Relaxed structures: Li3AgAuF5

In Li3AgAuF5, every F atom was replaced by H, Cl or Br. Each began in the structure of Li3AgAuF5, and the atoms and the lattice relaxed within its symmetry.

Li3AgAuF5 (Imm2), unstable to distortion according to a learned potential, relaxed in PBE+D3(BJ):
{"group": "Imm2", "cell": {"a": 2.877, "b": 4.105, "c": 17.952}, "sites": [["Ag", "2a", 0, 0, 0.2997], ["Au", "2a", 0, 0, 0.7038], ["F", "2b", 0, 0.5, 0.0759], ["F", "2b", 0, 0.5, 0.3491], ["F", "2b", 0, 0.5, 0.5004], ["F", "2b", 0, 0.5, 0.6545], ["F", "2b", 0, 0.5, 0.9213], ["Li", "2a", 0, 0, 0.074], ["Li", "2a", 0, 0, 0.4982], ["Li", "2a", 0, 0, 0.923]]}
